Relaxed structures: InGa7P2As6

One point defect at a time was put into InGa7P2As6: As-on-Ga antisite (site 1 of 5); In-on-Ga antisite (site 1 of 5). The perfect cell has 32 atoms. Its lattice was held, and the atoms relaxed.

InGa7P2As6 (Cmm2), relaxed in r2SCAN+D4:
{"group": "Cmm2", "cell": {"a": 7.98, "b": 7.982, "c": 11.294}, "sites": [["As", "4d", 0.2389, 0, 0.3634], ["As", "4d", 0.2484, 0.5, 0.8815], ["As", "4e", 0, 0.2386, 0.6324], ["Ga", "2a", 0, 0, 0.0063], ["Ga", "2a", 0, 0, 0.4977], ["Ga", "2b", 0, 0.5, 0.0065], ["Ga", "4c", 0.25, 0.25, 0.2392], ["Ga", "4c", 0.25, 0.25, 0.7567], ["In", "2b", 0, 0.5, 0.4979], ["P", "4e", 0, 0.2516, 0.1227]]}

A neutral As-on-Ga antisite (site 1 of 5) in InGa7P2As6 (Cmm2), 32-atom cell, relaxed in r2SCAN:
32
Lattice="-8.0103 0 0 0 -8.0119 0 -4.0051 4.0059 11.3501" pbc="T T T"
Ga -8.01 -4.006 0.069
Ga -4.005 -4.006 0.068
As -8.01 0 0.092
Ga -4.005 0 0.095
P -4.005 -6.012 1.395
P -4.005 -2 1.395
P -8.01 -5.871 1.475
P -8.01 -2.141 1.475
Ga -5.993 -5.983 2.735
Ga -2.017 -5.983 2.735
Ga -5.993 -2.029 2.735
Ga -2.017 -2.029 2.735
As -6.088 0 4.101
As -1.923 0 4.101
As -5.896 -4.006 4.169
As -2.115 -4.006 4.169
Ga -8.01 0 5.598
In -4.005 0 5.641
In -8.01 -4.006 5.65
Ga -4.005 -4.006 5.698
As -8.01 -1.891 7.137
As -8.01 1.891 7.137
As -4.005 -2.079 7.19
As -4.005 2.079 7.19
Ga -9.996 -1.975 8.563
Ga -6.025 -1.975 8.563
Ga -9.996 1.975 8.563
Ga -6.025 1.975 8.563
As -9.908 -4.006 9.924
As -6.112 -4.006 9.924
As -10.022 0 10.008
As -5.998 0 10.008

A neutral As-on-Ga antisite (site 1 of 5) in InGa7P2As6 (Cmm2), 32-atom cell, relaxed in PBEsol:
32
Lattice="-7.9957 0 0 0 -7.997 0 -3.9979 3.9985 11.3194" pbc="T T T"
Ga -7.996 -3.998 0.064
Ga -3.998 -3.998 0.072
As -7.996 0 0.099
Ga -3.998 0 0.103
P -3.998 -5.999 1.392
P -3.998 -1.997 1.392
P -7.996 -5.867 1.463
P -7.996 -2.13 1.463
Ga -5.982 -5.974 2.724
Ga -2.013 -5.974 2.724
Ga -5.982 -2.023 2.724
Ga -2.013 -2.023 2.724
As -6.078 0 4.09
As -1.918 0 4.09
As -5.887 -3.998 4.152
As -2.108 -3.998 4.152
In -7.996 -3.998 5.632
Ga -7.996 0 5.586
In -3.998 0 5.622
Ga -3.998 -3.998 5.68
As -7.996 -1.892 7.12
As -7.996 1.892 7.12
As -3.998 -2.074 7.169
As -3.998 2.074 7.169
Ga -9.979 -1.972 8.542
Ga -6.012 -1.972 8.542
Ga -9.979 1.972 8.542
Ga -6.012 1.972 8.542
As -9.896 -3.998 9.907
As -6.095 -3.998 9.907
As -10.002 0 9.982
As -5.99 0 9.982

A neutral As-on-Ga antisite (site 1 of 5) in InGa7P2As6 (Cmm2), 32-atom cell, relaxed in r2SCAN+D4:
32
Lattice="-7.9805 0 0 0 -7.9824 0 -3.9902 3.9912 11.294" pbc="T T T"
Ga -7.98 -3.991 0.066
Ga -3.99 -3.991 0.068
As -7.98 0 0.094
Ga -3.99 0 0.097
P -3.99 -5.989 1.387
P -3.99 -1.993 1.387
P -7.98 -5.848 1.467
P -7.98 -2.134 1.467
Ga -5.97 -5.96 2.72
Ga -2.01 -5.96 2.72
Ga -5.97 -2.022 2.72
Ga -2.01 -2.022 2.72
As -5.872 -3.991 4.148
As -2.109 -3.991 4.148
As -6.065 0 4.078
As -1.916 0 4.078
In -7.98 -3.991 5.621
Ga -7.98 0 5.567
In -3.99 0 5.613
Ga -3.99 -3.991 5.673
As -7.98 -1.883 7.102
As -7.98 1.883 7.102
As -3.99 -2.071 7.157
As -3.99 2.071 7.157
Ga -9.957 -1.968 8.522
Ga -6.004 -1.968 8.522
Ga -9.957 1.968 8.522
Ga -6.004 1.968 8.522
As -9.871 -3.991 9.877
As -6.09 -3.991 9.877
As -9.984 0 9.959
As -5.977 0 9.959

A neutral In-on-Ga antisite (site 1 of 5) in InGa7P2As6 (Cmm2), 32-atom cell, relaxed in r2SCAN:
32
Lattice="-8.0103 0 0 0 -8.0119 0 -4.0051 4.0059 11.3501" pbc="T T T"
Ga -8.01 -4.006 0.085
Ga -4.005 -4.006 0.069
In -8.01 0 0.067
Ga -4.005 0 0.07
P -4.005 -6.017 1.389
P -4.005 -1.995 1.389
P -8.01 -5.901 1.48
P -8.01 -2.111 1.48
Ga -5.986 -5.984 2.741
Ga -2.025 -5.984 2.741
Ga -5.986 -2.028 2.741
Ga -2.025 -2.028 2.741
As -6.083 0 4.106
As -1.927 0 4.106
As -5.893 -4.006 4.17
As -2.117 -4.006 4.17
Ga -8.01 0 5.595
In -4.005 0 5.649
In -8.01 -4.006 5.654
Ga -4.005 -4.006 5.702
As -8.01 -1.885 7.134
As -8.01 1.885 7.134
As -4.005 -2.079 7.193
As -4.005 2.079 7.193
Ga -9.99 -1.977 8.562
Ga -6.03 -1.977 8.562
Ga -9.99 1.977 8.562
Ga -6.03 1.977 8.562
As -9.906 -4.006 9.915
As -6.115 -4.006 9.915
As -10.025 0 10.011
As -5.995 0 10.011

A neutral In-on-Ga antisite (site 1 of 5) in InGa7P2As6 (Cmm2), 32-atom cell, relaxed in PBEsol:
32
Lattice="-7.9957 0 0 0 -7.997 0 -3.9979 3.9985 11.3194" pbc="T T T"
Ga -7.996 -3.999 0.086
Ga -3.998 -3.998 0.072
In -7.996 0 0.069
Ga -3.998 0 0.075
P -3.998 -6.005 1.386
P -3.998 -1.992 1.386
P -7.996 -5.892 1.476
P -7.996 -2.105 1.476
Ga -5.974 -5.972 2.731
Ga -2.022 -5.972 2.731
Ga -5.974 -2.025 2.731
Ga -2.022 -2.025 2.731
As -6.071 0 4.092
As -1.925 0 4.092
As -5.883 -3.999 4.158
As -2.113 -3.999 4.158
In -7.996 -3.998 5.637
Ga -7.996 0 5.576
In -3.998 0 5.633
Ga -3.998 -3.999 5.688
As -7.996 -1.881 7.113
As -7.996 1.881 7.113
As -3.998 -2.074 7.174
As -3.998 2.074 7.174
Ga -9.972 -1.972 8.54
Ga -6.02 -1.972 8.54
Ga -9.972 1.972 8.54
Ga -6.02 1.972 8.54
As -9.888 -3.998 9.889
As -6.104 -3.998 9.889
As -10.006 0 9.986
As -5.985 0 9.986

A neutral In-on-Ga antisite (site 1 of 5) in InGa7P2As6 (Cmm2), 32-atom cell, relaxed in r2SCAN+D4:
32
Lattice="-7.9805 0 0 0 -7.9824 0 -3.9902 3.9912 11.294" pbc="T T T"
Ga -7.98 -3.991 0.083
Ga -3.99 -3.991 0.069
In -7.98 0 0.069
Ga -3.99 0 0.071
P -3.99 -5.994 1.382
P -3.99 -1.988 1.382
P -7.98 -5.878 1.473
P -7.98 -2.104 1.473
Ga -5.963 -5.961 2.727
Ga -2.018 -5.961 2.727
Ga -5.963 -2.021 2.727
Ga -2.018 -2.021 2.727
As -5.869 -3.991 4.15
As -2.111 -3.991 4.15
As -6.061 0 4.083
As -1.92 0 4.083
In -7.98 -3.991 5.625
Ga -7.98 0 5.566
In -3.99 0 5.62
Ga -3.99 -3.991 5.677
As -7.98 -1.877 7.099
As -7.98 1.877 7.099
As -3.99 -2.071 7.16
As -3.99 2.071 7.16
Ga -9.952 -1.969 8.521
Ga -6.009 -1.969 8.521
Ga -9.952 1.969 8.521
Ga -6.009 1.969 8.521
As -9.868 -3.991 9.865
As -6.093 -3.991 9.865
As -9.987 0 9.962
As -5.974 0 9.962
